Relaxed structures: TiNbN2

In TiNbN2, every Nb atom was replaced by Ta or W. Each began in the structure of TiNbN2, and the atoms and the lattice relaxed within its symmetry.

TiWN2 (R-3m), held on the lattice of TiNbN2, relaxed in PBE:
{"group": "R-3m", "cell": {"a": 3.051, "c": 15.175}, "sites": [["N", "6c", 0, 0, 0.2531], ["Ti", "3a", 0, 0, 0], ["W", "3b", 0, 0, 0.5]]}
